Computed properties of Ta5V (P-3m1)

This crystal was modelled from Ta5Mo (P-3m1) by replacing Mo by V.

How was it computed?
We optimised the atoms and lattice with plane-wave r2SCAN in our DFT code, keeping the symmetry. For comparison we relaxed it with the hybrid HSE06 (our DFT code) and PBEsol (our DFT code).

Computing times, on virtual CPUs of a shared AMD EPYC server
Method | k-points | One run
r2SCAN (our DFT code) | 10×10×7 | 50 s on 1 CPU
PBEsol (our DFT code) | 10×10×7 | 26 s on 1 CPU
MS-PBEl (VASP) | 10×10×7 | not given
SCAN (GPAW) | 10×10×7 | not given
HSE06 (our DFT code) | 8×8×6 | 46 s on 6 CPUs
RPA@r2SCAN (VASP) | n/a | not given
One run is the wall time to compute the 6-atom cell from scratch, at fixed geometry with those k-points, plus any analysis of its bands, orbitals and charges, which differs between methods. The RPA's time for a cell covers about twenty starts of its program, on the primitive cell and several k-meshes, which count as one run.

HSE06 tends to make a metal's bands too wide and its moments too large, so a GGA is often nearer to measurement. The density of states is a broadened average over interpolated bands, and can be 20% or more from the value at the Fermi level itself.

Where are the atoms?
data_Ta5V
_symmetry_space_group_name_H-M 'P-3m1'
_symmetry_Int_Tables_number 164
_cell_length_a 4.608
_cell_length_b 4.608
_cell_length_c 5.651
_cell_angle_alpha 90
_cell_angle_beta 90
_cell_angle_gamma 120
loop_
_atom_site_label
_atom_site_fract_x
_atom_site_fract_y
_atom_site_fract_z
V1 0 0 0.5
Ta1 0 0 0
Ta2 0.3333 0.6667 0.1644
Ta3 0.6667 0.3333 0.3434

What is known of its stability?
At 0 K, r2SCAN finds no imaginary vibration at the zone centre. In r2SCAN it is unstable against its elements. The RPA's numerical error is about 5 meV per atom in a crystal with a clear gap and 15 in one without, or at times three times that, so it doesn't resolve smaller differences. In RPA@r2SCAN (VASP), at the r2SCAN geometry, this crystal's formation energy from the elements is 0.037 eV/atom.

What does the calculation predict?
Property | Method and value
Formation energy (eV/atom) | r2SCAN gives 0.041, HSE06 gives 0.041, PBEsol gives 0.041
Volume per atom (Å³) | r2SCAN gives 17.32, HSE06 gives 17.34, PBEsol gives 16.95
Bulk modulus (GPa) | HSE06 gives 202, PBEsol gives 204
Density of states at E_F (states/eV per atom) | r2SCAN gives 1.30, HSE06 gives 1.13, PBEsol gives 1.35
Shear modulus (GPa) | PBEsol gives 65
Debye temperature from elasticity (K) | PBEsol gives 267

It has no band gap in r2SCAN, and the states at the Fermi level are mainly Ta d and V d. It has none in HSE06 either. The machine-learned potential SevenNet-0 disagrees on the shear modulus, giving 17 GPa.